Tetragonal Co4Ni6CuRu from first principles

This crystal was built from Co2Ni3Cu (P4/mmm) by replacing 50% of the Cu by Ru in an ordered pattern.

We optimised the atoms and lattice with plane-wave PBEsol in VASP, keeping the symmetry. We then ran MS0 (VASP) on the result. For comparison we relaxed it with the machine-learned potential SevenNet-0.

Computing times, on virtual CPUs of a shared Intel Xeon server
Method | k-points | One run
PBEsol (VASP) | 9×9×9 | not given
MS0 (VASP) | 9×9×9 | not given
r2SCAN (VASP) | 9×9×9 | not given
SevenNet-0 | n/a | under 1 s on 1 CPU
PBEsol+DMFT (w2dynamics) | 10×10×10 | 25 min on 16 CPUs
One run is the wall time to compute the 12-atom cell from scratch, at fixed geometry with those k-points, plus any analysis of its bands, orbitals and charges, which differs between methods. DMFT's k-points and times are for primitive cells, which can have fewer atoms, and one run covers its bands and all the iterations of its loop.

The anisotropy is the energy with the spins across an axis, as a mean over such directions, less that with them along it. Here that axis is the crystal's main axis of symmetry. It is the spin-orbit part alone, with no dipolar or shape energy, for a perfectly ordered crystal at 0 K, from the magnetic force theorem on a finer k-mesh than the one listed (in the first method, 18×18×18). In tests on 17 metals, PBEsol gave the measured sign for 16, but came within a factor of two for only 10. MS0 is the first meta-GGA “made simple”. The spins were started parallel, and another order may lie lower.

Property | Method and value
Formation energy (eV/atom) | PBEsol gives 0.088, SevenNet-0 gives 0.106
Spin moment per atom (μB) | PBEsol gives 0.96, MS0 gives 1.09
Volume per atom (Å³) | PBEsol gives 10.78, SevenNet-0 gives 11.34
Magnetocrystalline anisotropy (positive for an easy axis), in meV/atom | PBEsol gives 0.015
Magnetocrystalline anisotropy per volume (positive for an easy axis), in MJ/m³ | PBEsol gives 0.22

It has no band gap in PBEsol, and the states at the Fermi level are mainly Ni d and Co d. Dynamical mean-field theory (PBEsol+DMFT in w2dynamics; U = 7.3 eV and J = 0.88 eV on Co d; U = 9.4 eV and J = 0.98 eV on Cu d; U = 8.5 eV and J = 0.93 eV on Ni d; U = 4.7 eV and J = 0.62 eV on Ru d) describes the paramagnet at 600 K. Such results depend on U and J. The paramagnet is a metal whose quasiparticles are damped, so its mass enhancement is rough. It has a mass enhancement of 2.5 and unscreened d moments of up to 1.2 μB.

At 0 K, SevenNet-0 finds no imaginary vibration in a supercell of 48 atoms. In PBEsol it is unstable against its elements.

Tetragonal, I4/mmm (No. 139), with a = 3.485 Å, c = 21.294 Å
Co 4e (0, 0, 0.1691), 4e (0, 0, 0.3330)
Ni 4d (0, 1/2, 1/4), 8g (0, 1/2, 0.0873)
Ru 2a (0, 0, 0)
Cu 2b (0, 0, 1/2)